Relaxed structures: La2Sc

In La2Sc, a fraction x of the Sc atoms was replaced by Hf. Every composition used one cell of 9 atoms with 3 of these sites, and the atoms and the lattice relaxed.

La2Sc (Immm), relaxed in r2SCAN (VASP):
{"group": "Immm", "cell": {"a": 3.646, "b": 4.967, "c": 10.849}, "sites": [["La", "4i", 0, 0, 0.341], ["Sc", "2a", 0, 0, 0]]}

La2Sc (Immm), relaxed in PBEsol (VASP):
{"group": "Immm", "cell": {"a": 3.508, "b": 4.976, "c": 10.359}, "sites": [["La", "4i", 0, 0, 0.3318], ["Sc", "2a", 0, 0, 0]]}

La2Sc (Immm), relaxed in MS0 (VASP):
{"group": "Immm", "cell": {"a": 3.582, "b": 5.049, "c": 10.591}, "sites": [["La", "4i", 0, 0, 0.3358], ["Sc", "2a", 0, 0, 0]]}

La6HfSc2 (Immm), relaxed in PBEsol (VASP):
{"group": "Immm", "cell": {"a": 4.912, "b": 10.355, "c": 10.499}, "sites": [["Hf", "2a", 0, 0, 0], ["La", "4g", 0, 0.3311, 0], ["La", "8l", 0, 0.3376, 0.3373], ["Sc", "4i", 0, 0, 0.3233]]}

La6HfSc2 (Immm), relaxed in MS0 (VASP):
{"group": "Immm", "cell": {"a": 4.964, "b": 10.555, "c": 10.688}, "sites": [["Hf", "2a", 0, 0, 0], ["La", "4g", 0, 0.3313, 0], ["La", "8l", 0, 0.341, 0.3394], ["Sc", "4i", 0, 0, 0.3225]]}

La6Hf2Sc (Immm), relaxed in PBEsol (VASP):
{"group": "Immm", "cell": {"a": 4.893, "b": 10.306, "c": 10.395}, "sites": [["Hf", "4i", 0, 0, 0.1523], ["La", "4h", 0, 0.3394, 0.5], ["La", "8l", 0, 0.3351, 0.1699], ["Sc", "2c", 0, 0, 0.5]]}

La6Hf2Sc (Immm), relaxed in MS0 (VASP):
{"group": "Immm", "cell": {"a": 4.918, "b": 10.481, "c": 10.566}, "sites": [["Hf", "4i", 0, 0, 0.1502], ["La", "4h", 0, 0.3428, 0.5], ["La", "8l", 0, 0.3365, 0.1722], ["Sc", "2c", 0, 0, 0.5]]}

La2Hf (Immm), relaxed in r2SCAN (VASP):
{"group": "Immm", "cell": {"a": 3.445, "b": 4.986, "c": 10.621}, "sites": [["Hf", "2a", 0, 0, 0], ["La", "4i", 0, 0, 0.3442]]}

La2Hf (Immm), relaxed in PBEsol (VASP):
{"group": "Immm", "cell": {"a": 3.379, "b": 4.903, "c": 10.295}, "sites": [["Hf", "2a", 0, 0, 0], ["La", "4i", 0, 0, 0.3404]]}

La2Hf (Immm), relaxed in MS0 (VASP):
{"group": "Immm", "cell": {"a": 3.412, "b": 4.918, "c": 10.479}, "sites": [["Hf", "2a", 0, 0, 0], ["La", "4i", 0, 0, 0.3441]]}
